HfTiSi (Fmmm)

The starting structure is a calculated one from the Alexandria database (agm002024579).

Method
Structure relaxed by r2SCAN in a DFT program. Relaxed separately: the hybrid HSE06.

Computing times, on virtual CPUs of a shared AMD EPYC server
Method | k-points | One run
r2SCAN | 10×10×10 | 90 s on 1 CPU
r2SCAN+SOC | 10×10×10 | 1.9 min on 2 CPUs
HSE06 | 8×8×8 | 46 s on 8 CPUs
PBEsol+DMFT (w2dynamics) | 8×8×8 | not given
One run is the wall time to compute the 6-atom cell from scratch, at fixed geometry with those k-points, plus any analysis of its bands, orbitals and charges, which differs between methods. DMFT's k-points and times are for primitive cells, which can have fewer atoms, and one run covers its bands and all the iterations of its loop.

The plasma energy is the unscreened one, from the bands' slopes on the Fermi surface, which was sampled on a fine grid of its own, and not on the k-mesh. It is not the plasmon's energy, which is shifted by transitions between bands. Among metals that have been measured, Drude fits to optical data mostly come within 10% of such values for simple and noble metals. They are up to about 40% lower for transition metals and their compounds, and lower still for strongly correlated ones. The mean over directions is a root mean square. Spin-orbit coupling can matter with Hf: in tests on metals with 5d elements, it lowered the plasma energy by 5% typically and 17% at most. The resistivity is only the part that phonons cause in a perfect, ordered crystal, by the Boltzmann equation with harmonic phonons and no thermal expansion. In tests, half of 74 compounds measured 1.1 to 2 times r2SCAN's value, or 1.2 to 2.1 times PBEsol's, in part from their defects. A quarter measured more, carbides often several times as much, and a few about a third less than was computed. Spin-orbit coupling is left out, and can matter with Hf: in tests with Ta, W, Re, Ir and Pt, leaving it out put the resistivity 4 to 36% low. The mean over directions is the inverse of the mean conductivity, and is near a polycrystal's value. HSE06 tends to make a metal's bands too wide and its moments too large, so a GGA is often nearer to measurement.

Structure
data_HfTiSi
_symmetry_space_group_name_H-M 'Fmmm'
_symmetry_Int_Tables_number 69
_cell_length_a 5.057
_cell_length_b 8.854
_cell_length_c 9.124
_cell_angle_alpha 90
_cell_angle_beta 90
_cell_angle_gamma 90
loop_
_atom_site_label
_atom_site_fract_x
_atom_site_fract_y
_atom_site_fract_z
Si1 0.25 0.25 0.25
Ti1 0 0 0.346
Hf1 0 0.1573 0

Properties
Method | Formation energy (eV/atom) | Volume per atom (Å³) | Resistivity from phonons at 300 K (mean over directions), in μΩ cm | Drude plasma energy (mean over directions), in eV
r2SCAN | −0.716 | 17.02 | 26.5 | 3.15
HSE06 | −0.729 | 17.01 | n/a | n/a

It has no band gap in r2SCAN, and the states at the Fermi level are mainly Ti d and Hf d. It has none in HSE06 either. Dynamical mean-field theory (PBEsol+DMFT in w2dynamics; U = 3.7 eV and J = 0.57 eV on Ti d) describes the paramagnet at 600 K. Such results depend on U and J. The paramagnet is a Fermi liquid. It has a mass enhancement of 1.1 and no large unscreened d moment.

Stability
At 0 K, r2SCAN finds no imaginary vibration in a supercell of 48 atoms.